Relaxed structures from a DFT study of Zr on Ga's site in GaAs (F-43m)

They can include metastable forms, forms that only their symmetry keeps from distorting, and reference structures, such as a clean host or a free molecule. Many lattices were held, and may come from another functional.

A supercell with the defect (32 As, 31 Ga and 1 Zr atoms, charge +1), relaxed in r2SCAN:
64
Lattice="0 11.3437 0 -11.3437 0 0 0 0 11.3437" pbc="T T T"
Ga -2.877 2.872 0.019
Ga -5.672 5.667 0
Ga 0 5.666 0.001
Ga -8.467 8.461 0.019
Ga -5.672 11.338 0.001
Zr 0 11.339 0
As -4.262 1.413 1.42
As -7.076 4.262 1.426
As -1.419 4.256 1.42
As -9.924 7.076 1.42
As -4.267 7.071 1.426
As -7.082 9.919 1.42
As -9.847 1.491 1.497
As -1.496 9.842 1.496
Ga -5.67 2.834 2.84
Ga -8.504 5.668 2.84
Ga -2.839 5.664 2.84
Ga -5.674 8.499 2.84
Ga -2.877 0.013 2.877
Ga -0.019 2.872 2.878
Ga -11.325 8.461 2.877
Ga -8.466 11.319 2.878
As -7.076 1.42 4.268
As -1.419 1.413 4.262
As -4.255 4.249 4.256
As -9.918 4.262 4.268
As -7.088 7.082 4.256
As -1.426 7.071 4.268
As -9.924 9.919 4.262
As -4.267 9.913 4.268
Ga -8.504 2.834 5.674
Ga -2.839 2.834 5.67
Ga -5.672 5.666 5.672
Ga 0 5.667 5.672
Ga -8.504 8.499 5.67
Ga -2.84 8.499 5.674
Ga -5.672 11.339 5.672
Ga 0 11.338 5.672
As -9.924 1.413 7.082
As -4.267 1.42 7.077
As -7.088 4.249 7.089
As -1.425 4.262 7.077
As -9.918 7.071 7.077
As -4.255 7.082 7.089
As -7.076 9.913 7.077
As -1.419 9.919 7.082
Ga -8.466 0.013 8.467
Ga -5.674 2.834 8.505
Ga -11.325 2.871 8.467
Ga -8.504 5.664 8.505
Ga -2.839 5.668 8.505
Ga -5.67 8.499 8.504
Ga -0.019 8.461 8.467
Ga -2.877 11.319 8.467
As -1.496 1.49 9.848
As -9.848 9.842 9.848
As -7.082 1.413 9.925
As -9.924 4.256 9.925
As -4.267 4.262 9.919
As -7.076 7.071 9.918
As -1.419 7.076 9.925
As -4.262 9.919 9.925
Ga -8.466 2.871 11.325
Ga -2.877 8.461 11.325

A supercell with the defect (108 As, 107 Ga and 1 Zr atoms, charge +1), relaxed in r2SCAN:
216
Lattice="0 17.0155 0 -17.0155 0 0 0 0 17.0155" pbc="T T T"
Ga -11.331 0 0
Ga -5.684 0 0
Zr 0 0 0
Ga -8.508 2.84 0
Ga -2.882 2.883 0.02
Ga -5.686 5.686 0.005
Ga 0 5.684 0
Ga -14.176 8.508 0
Ga -8.508 8.508 0
Ga -2.84 8.508 0
Ga -11.33 11.33 0.005
Ga 0 11.332 0
Ga -14.133 14.133 0.02
Ga -8.508 14.176 0
As -9.922 1.419 1.419
As -4.268 1.421 1.421
As -12.741 4.275 1.425
As -7.094 4.257 1.42
As -1.421 4.268 1.421
As -15.597 7.094 1.419
As -9.921 7.095 1.421
As -4.258 7.093 1.42
As -12.758 9.922 1.42
As -7.095 9.921 1.421
As -1.419 9.922 1.419
As -15.595 12.748 1.421
As -4.275 12.74 1.425
As -9.922 12.758 1.42
As -12.748 15.595 1.421
As -7.094 15.596 1.419
As -15.518 1.497 1.497
As -1.497 15.518 1.497
Ga -8.508 0 2.84
Ga -11.334 2.837 2.837
Ga -5.682 2.844 2.844
Ga -14.178 5.681 2.837
Ga -8.508 5.675 2.839
Ga -2.844 5.682 2.844
Ga -11.341 8.508 2.839
Ga -5.675 8.508 2.839
Ga 0 8.508 2.84
Ga -14.172 11.334 2.844
Ga -8.507 11.341 2.839
Ga -2.837 11.335 2.837
Ga -11.334 14.172 2.844
Ga -5.681 14.178 2.837
Ga -2.882 0.021 2.882
Ga -0.02 2.883 2.882
Ga -16.995 14.133 2.882
Ga -14.133 16.995 2.882
As -12.741 1.424 4.275
As -7.094 1.419 4.258
As -1.421 1.421 4.268
As -15.591 4.275 4.275
As -9.924 4.256 4.257
As -4.257 4.257 4.257
As -12.759 7.091 4.257
As -7.091 7.09 4.256
As -1.42 7.093 4.258
As -15.596 9.922 4.258
As -9.925 9.925 4.256
As -4.257 9.924 4.257
As -1.425 12.74 4.275
As -12.759 12.759 4.257
As -7.091 12.759 4.257
As -15.595 15.595 4.268
As -9.922 15.596 4.258
As -4.275 15.591 4.275
Ga -5.686 0.005 5.686
Ga 0 0 5.684
Ga -14.178 2.837 5.681
Ga -8.508 2.839 5.675
Ga -2.844 2.844 5.682
Ga -11.342 5.674 5.673
Ga -5.675 5.675 5.675
Ga -0.005 5.686 5.686
Ga -14.176 8.508 5.675
Ga -8.508 8.508 5.674
Ga -2.839 8.508 5.675
Ga -17.01 11.33 5.686
Ga -11.341 11.341 5.675
Ga -5.673 11.342 5.673
Ga -14.172 14.172 5.682
Ga -8.507 14.176 5.675
Ga -2.837 14.178 5.681
Ga -11.33 17.011 5.686
As -15.597 1.419 7.094
As -9.921 1.421 7.095
As -4.258 1.419 7.094
As -12.759 4.256 7.091
As -7.091 4.256 7.091
As -1.42 4.257 7.094
As -15.595 7.095 7.095
As -9.925 7.09 7.091
As -4.256 7.09 7.091
As -12.759 9.925 7.091
As -7.091 9.925 7.091
As -1.421 9.921 7.095
As -15.596 12.758 7.094
As -9.925 12.759 7.091
As -4.257 12.759 7.091
As -12.758 15.596 7.094
As -7.095 15.594 7.095
As -1.419 15.596 7.094
Ga -14.176 0 8.508
Ga -8.508 0 8.508
Ga -2.84 0 8.508
Ga -11.341 2.839 8.507
Ga -5.675 2.839 8.508
Ga 0 2.84 8.508
Ga -14.176 5.675 8.507
Ga -8.508 5.674 8.508
Ga -2.839 5.675 8.508
Ga -11.342 8.508 8.508
Ga -5.674 8.508 8.508
Ga 0 8.508 8.508
Ga -14.176 11.341 8.508
Ga -8.508 11.342 8.508
Ga -2.839 11.341 8.507
Ga -11.341 14.176 8.508
Ga -5.675 14.176 8.507
Ga 0 14.176 8.508
As -12.758 1.419 9.922
As -7.095 1.421 9.921
As -1.419 1.419 9.922
As -15.596 4.257 9.922
As -9.925 4.256 9.925
As -4.257 4.256 9.924
As -12.759 7.09 9.925
As -7.091 7.09 9.925
As -1.421 7.095 9.921
As -15.595 9.921 9.921
As -9.925 9.925 9.925
As -4.256 9.925 9.925
As -12.759 12.759 9.924
As -7.091 12.759 9.925
As -1.42 12.758 9.922
As -15.597 15.596 9.922
As -9.921 15.594 9.921
As -4.258 15.596 9.922
Ga -11.33 0.005 11.33
Ga 0 0 11.331
Ga -14.172 2.844 11.334
Ga -8.507 2.839 11.341
Ga -2.837 2.837 11.334
Ga -17.01 5.686 11.33
Ga -11.341 5.675 11.341
Ga -5.673 5.674 11.342
Ga -14.176 8.508 11.341
Ga -8.508 8.508 11.342
Ga -2.839 8.508 11.341
Ga -11.342 11.342 11.342
Ga -5.675 11.341 11.341
Ga -0.005 11.33 11.33
Ga -14.178 14.178 11.334
Ga -8.508 14.176 11.341
Ga -2.844 14.172 11.334
Ga -5.686 17.011 11.33
As -15.595 1.421 12.748
As -4.275 1.424 12.741
As -1.425 4.275 12.741
As -15.591 12.74 12.741
As -12.741 15.591 12.741
As -1.421 15.595 12.748
As -9.922 1.419 12.758
As -12.759 4.257 12.759
As -7.091 4.256 12.759
As -15.596 7.093 12.758
As -9.925 7.09 12.76
As -4.257 7.091 12.759
As -12.759 9.924 12.759
As -7.091 9.925 12.76
As -1.42 9.922 12.758
As -9.924 12.759 12.759
As -4.257 12.759 12.759
As -7.094 15.596 12.758
Ga -14.133 0.021 14.133
Ga -16.995 2.883 14.133
Ga -0.02 14.133 14.133
Ga -2.882 16.995 14.133
Ga -8.508 0 14.176
Ga -11.334 2.844 14.172
Ga -5.681 2.837 14.178
Ga -14.172 5.682 14.172
Ga -8.507 5.675 14.176
Ga -2.837 5.681 14.178
Ga -11.341 8.508 14.176
Ga -5.675 8.508 14.176
Ga 0 8.508 14.176
Ga -14.178 11.335 14.178
Ga -8.508 11.341 14.176
Ga -2.844 11.334 14.172
Ga -11.334 14.178 14.178
Ga -5.682 14.172 14.172
As -1.497 1.497 15.518
As -15.518 15.518 15.518
As -12.748 1.421 15.595
As -7.094 1.419 15.597
As -15.595 4.268 15.595
As -9.922 4.257 15.596
As -4.275 4.275 15.591
As -12.758 7.093 15.596
As -7.095 7.095 15.595
As -1.419 7.094 15.597
As -15.597 9.922 15.597
As -9.921 9.921 15.595
As -4.258 9.922 15.596
As -12.741 12.74 15.591
As -1.421 12.748 15.595
As -7.094 12.758 15.596
As -9.922 15.596 15.597
As -4.268 15.595 15.595
Ga -14.133 2.883 16.995
Ga -11.33 5.686 17.01
Ga -5.686 11.33 17.01
Ga -2.882 14.133 16.995

A supercell with the defect (32 As, 31 Ga and 1 Zr atoms, charge +1), relaxed in HSE06 with r2SCAN's correction to the forces for the k-mesh:
64
Lattice="0 11.3332 0 -11.3332 0 0 0 0 11.3332" pbc="T T T"
Ga -5.667 -0.001 0
Zr -0.002 -0.001 0.001
Ga -2.875 2.874 0.021
Ga -5.667 5.667 0.001
Ga 0 5.666 0
Ga -8.46 8.459 0.021
As -4.258 1.418 1.418
As -7.07 4.263 1.423
As -1.418 4.258 1.418
As -9.915 7.075 1.417
As -4.262 7.071 1.423
As -7.075 9.915 1.418
As -9.838 1.495 1.494
As -1.496 9.837 1.496
Ga -5.665 2.837 2.837
Ga -8.496 5.668 2.837
Ga -2.837 5.665 2.837
Ga -5.668 8.496 2.837
Ga -2.874 0.02 2.874
Ga -0.021 2.874 2.875
Ga -11.313 8.459 2.874
Ga -8.459 11.312 2.874
As -7.07 1.425 4.262
As -1.417 1.418 4.258
As -9.909 4.263 4.262
As -4.251 4.251 4.251
As -7.081 7.082 4.251
As -1.423 7.071 4.262
As -9.915 9.915 4.258
As -4.263 9.91 4.263
Ga -5.667 0 5.667
Ga 0 -0.001 5.667
Ga -8.497 2.837 5.668
Ga -2.837 2.837 5.665
Ga -5.667 5.666 5.667
Ga -0.001 5.667 5.667
Ga -8.496 8.496 5.665
Ga -2.837 8.496 5.668
As -9.915 1.418 7.075
As -4.262 1.424 7.07
As -7.082 4.251 7.082
As -1.423 4.263 7.07
As -9.909 7.071 7.07
As -4.251 7.082 7.081
As -7.07 9.91 7.07
As -1.418 9.915 7.075
Ga -8.459 0.02 8.459
Ga -5.668 2.837 8.497
Ga -11.313 2.874 8.459
Ga -8.496 5.665 8.496
Ga -2.837 5.668 8.496
Ga -5.665 8.496 8.496
Ga -0.021 8.459 8.46
Ga -2.874 11.312 8.46
As -1.494 1.495 9.838
As -9.838 9.84 9.838
As -7.075 1.418 9.915
As -9.915 4.258 9.915
As -4.262 4.263 9.909
As -7.07 7.071 9.909
As -1.417 7.075 9.915
As -4.258 9.915 9.915
Ga -8.459 2.874 11.313
Ga -2.874 8.459 11.313

A supercell with the defect (32 As, 31 Ga and 1 Zr atoms, charge +1), relaxed in PBEsol with r2SCAN's correction to the forces for the k-mesh:
64
Lattice="0 11.3667 0 -11.3667 0 0 0 0 11.3667" pbc="T T T"
Ga -5.684 0 0
Zr 0 0 0
Ga -2.88 2.88 0.019
Ga -5.684 5.683 0
Ga 0 5.683 0
Ga -8.487 8.486 0.019
As -4.27 1.422 1.421
As -7.091 4.275 1.429
As -1.421 4.271 1.421
As -9.945 7.097 1.421
As -4.275 7.092 1.429
As -7.096 9.946 1.421
As -9.875 1.491 1.491
As -1.491 9.876 1.491
Ga -5.681 2.844 2.845
Ga -8.522 5.686 2.845
Ga -2.845 5.68 2.845
Ga -5.686 8.521 2.845
Ga -2.88 0.019 2.88
Ga -0.019 2.88 2.88
Ga -11.348 8.486 2.88
Ga -8.487 11.347 2.88
As -7.091 1.429 4.275
As -1.421 1.422 4.27
As -9.937 4.275 4.275
As -4.264 4.265 4.264
As -7.102 7.103 4.264
As -1.429 7.092 4.275
As -9.945 9.946 4.27
As -4.275 9.938 4.275
Ga -5.684 0 5.684
Ga 0 0 5.684
Ga -8.522 2.844 5.686
Ga -2.845 2.844 5.681
Ga -5.684 5.683 5.684
Ga 0 5.683 5.684
Ga -8.522 8.521 5.681
Ga -2.845 8.521 5.686
As -9.945 1.422 7.096
As -4.275 1.429 7.091
As -7.102 4.265 7.102
As -1.429 4.275 7.091
As -9.937 7.092 7.091
As -4.264 7.103 7.102
As -7.091 9.938 7.091
As -1.421 9.946 7.096
Ga -8.487 0.019 8.487
Ga -5.686 2.844 8.522
Ga -11.348 2.88 8.487
Ga -8.522 5.68 8.522
Ga -2.845 5.686 8.522
Ga -5.681 8.521 8.522
Ga -0.019 8.486 8.487
Ga -2.88 11.347 8.487
As -7.096 1.422 9.945
As -1.491 1.491 9.875
As -9.945 4.271 9.945
As -4.275 4.275 9.937
As -7.091 7.092 9.937
As -1.421 7.097 9.945
As -9.875 9.876 9.875
As -4.27 9.946 9.945
Ga -8.487 2.88 11.348
Ga -2.88 8.486 11.348
